Relaxed structures: Cu4Mn4PAs3

Biaxial strain was applied to Cu4Mn4PAs3 in the (001) plane. Positive strain is tensile. Indices refer to the conventional cell of the ordered crystal (Amm2). On the tetragonal axes of the simpler crystal in which P and As aren't told apart, (001) is of the type {001}. The atoms and the rest of the lattice relaxed, so that the only stress is the imposed one.

Cu4Mn4PAs3 (Amm2), -2% biaxial strain in the (001) plane, spin-polarized, not the ground state, relaxed in PBEsol (Quantum ESPRESSO) (doubtful):
{"group": "Amm2", "cell": {"a": 3.419, "b": 6.922, "c": 12.842}, "sites": [["As", "2b", 0.5, 0, 0.8925], ["As", "4d", 0, 0.246, 0.61], ["Cu", "2a", 0, 0, 0.251], ["Cu", "2a", 0, 0, 0.7508], ["Cu", "4e", 0.5, 0.2476, 0.2555], ["Mn", "2b", 0.5, 0, 0.0735], ["Mn", "2b", 0.5, 0, 0.5615], ["Mn", "4d", 0, 0.2222, 0.4266], ["P", "2b", 0.5, 0, 0.3865]]}

Cu4Mn4PAs3 (Amm2), -1% biaxial strain in the (001) plane, spin-polarized, not the ground state, relaxed in PBEsol (Quantum ESPRESSO) (doubtful):
{"group": "Amm2", "cell": {"a": 3.454, "b": 6.993, "c": 12.763}, "sites": [["As", "2b", 0.5, 0, 0.8926], ["As", "4d", 0, 0.2462, 0.6108], ["Cu", "2a", 0, 0, 0.2509], ["Cu", "2a", 0, 0, 0.7515], ["Cu", "4e", 0.5, 0.248, 0.2552], ["Mn", "2b", 0.5, 0, 0.0755], ["Mn", "2b", 0.5, 0, 0.5615], ["Mn", "4d", 0, 0.2212, 0.4258], ["P", "2b", 0.5, 0, 0.3844]]}

Cu4Mn4PAs3 (Amm2), +1% biaxial strain in the (001) plane, spin-polarized, not the ground state, relaxed in PBEsol (Quantum ESPRESSO) (doubtful):
{"group": "Amm2", "cell": {"a": 3.523, "b": 7.134, "c": 12.589}, "sites": [["As", "2b", 0.5, 0, 0.8932], ["As", "4d", 0, 0.2457, 0.6118], ["Cu", "2a", 0, 0, 0.2494], ["Cu", "2a", 0, 0, 0.7533], ["Cu", "4e", 0.5, 0.2496, 0.2551], ["Mn", "2b", 0.5, 0, 0.0803], ["Mn", "2b", 0.5, 0, 0.5623], ["Mn", "4d", 0, 0.2167, 0.4233], ["P", "2b", 0.5, 0, 0.381]]}

Cu4Mn4PAs3 (Amm2), +2% biaxial strain in the (001) plane, spin-polarized, not the ground state, relaxed in PBEsol (Quantum ESPRESSO) (doubtful):
{"group": "Amm2", "cell": {"a": 3.558, "b": 7.204, "c": 12.496}, "sites": [["As", "2b", 0.5, 0, 0.8935], ["As", "4d", 0, 0.2451, 0.612], ["Cu", "2a", 0, 0, 0.2485], ["Cu", "2a", 0, 0, 0.7541], ["Cu", "4e", 0.5, 0.2494, 0.7552], ["Mn", "2b", 0.5, 0, 0.0828], ["Mn", "2b", 0.5, 0, 0.5632], ["Mn", "4d", 0, 0.2146, 0.4218], ["P", "2b", 0.5, 0, 0.38]]}

Cu4Mn4PAs3 (Amm2), +2% biaxial strain in the (001) plane, other dimensions held, spin-polarized, not the ground state, relaxed in PBEsol (Quantum ESPRESSO) (doubtful):
{"group": "Amm2", "cell": {"a": 3.558, "b": 7.204, "c": 12.688}, "sites": [["As", "2b", 0.5, 0, 0.8933], ["As", "4d", 0, 0.245, 0.6121], ["Cu", "2a", 0, 0, 0.2488], ["Cu", "2a", 0, 0, 0.7539], ["Cu", "4e", 0.5, 0.2499, 0.2555], ["Mn", "2b", 0.5, 0, 0.0817], ["Mn", "2b", 0.5, 0, 0.562], ["Mn", "4d", 0, 0.2147, 0.4225], ["P", "2b", 0.5, 0, 0.38]]}
